Relaxed structures: TlGaPAs

Films of TlGaPAs with (11-20) faces were cut to different thicknesses. Each has the bulk's composition, and bare surfaces. Indices refer to the conventional cell of the ordered crystal (P3m1). The in-plane lattice was held at the bulk's, and all atoms relaxed.

The (11-20) surface of TlGaPAs (P3m1), 4.1 Å film, relaxed in PBEsol (Quantum ESPRESSO):
8
Lattice="6.8376 0 0 0 7.0951 0 0 0 15.0475" pbc="T T F"
As 4.551 1.056 6.052
P 0.861 6.036 6.525
Ga 6.691 0.927 7.168
Tl 3.295 6.171 7.307
Tl 3.295 2.623 7.741
Ga 6.691 4.475 7.879
P 0.861 2.489 8.522
As 4.551 4.603 8.996

The (11-20) surface of TlGaPAs (P3m1), 6.1 Å film, relaxed in PBEsol (Quantum ESPRESSO):
12
Lattice="6.8376 0 0 0 7.0951 0 0 0 17.0949" pbc="T T F"
As 4.5 1.41 6.117
P 0.724 5.798 6.459
Tl 3.235 6.264 6.727
Ga 6.677 0.797 6.994
Tl 3.549 2.215 8.547
P 0.847 2.334 8.547
As 4.506 4.724 8.547
Ga 0.182 4.76 8.547
Ga 6.677 0.797 10.101
Tl 3.235 6.264 10.368
P 0.724 5.798 10.636
As 4.5 1.41 10.978

The (11-20) surface of TlGaPAs (P3m1), 8.2 Å film, relaxed in PBEsol (Quantum ESPRESSO):
16
Lattice="6.8376 0 0 0 7.0951 0 0 0 19.1424" pbc="T T F"
As 4.508 1.319 5.986
P 0.727 5.851 6.586
Tl 3.232 6.287 6.89
Ga 6.606 0.819 7.098
Tl 3.447 2.308 8.259
P 0.816 2.354 8.557
Ga 0.141 4.718 8.576
As 4.483 4.725 8.638
As 4.483 1.178 10.504
Ga 0.141 1.17 10.567
P 0.816 5.902 10.585
Tl 3.447 5.855 10.884
Ga 6.606 4.367 12.044
Tl 3.232 2.739 12.253
P 0.727 2.303 12.556
As 4.508 4.866 13.156

The (11-20) surface of TlGaPAs (P3m1), 10.2 Å film, relaxed in PBEsol (Quantum ESPRESSO):
20
Lattice="6.8376 0 0 0 7.0951 0 0 0 21.1898" pbc="T T F"
As 4.506 1.402 6.04
P 0.69 5.844 6.599
Tl 3.188 6.342 6.751
Ga 6.584 0.811 7.146
Tl 3.437 2.285 8.365
As 4.487 4.717 8.414
P 0.804 2.347 8.625
Ga 0.128 4.718 8.611
Ga 0.119 1.129 10.595
As 4.465 1.193 10.595
Tl 3.437 5.827 10.595
P 0.807 5.871 10.595
P 0.804 2.347 12.565
Ga 0.128 4.718 12.579
Tl 3.437 2.285 12.825
As 4.487 4.717 12.776
Ga 6.584 0.811 14.043
Tl 3.188 6.342 14.438
P 0.69 5.844 14.591
As 4.506 1.402 15.15
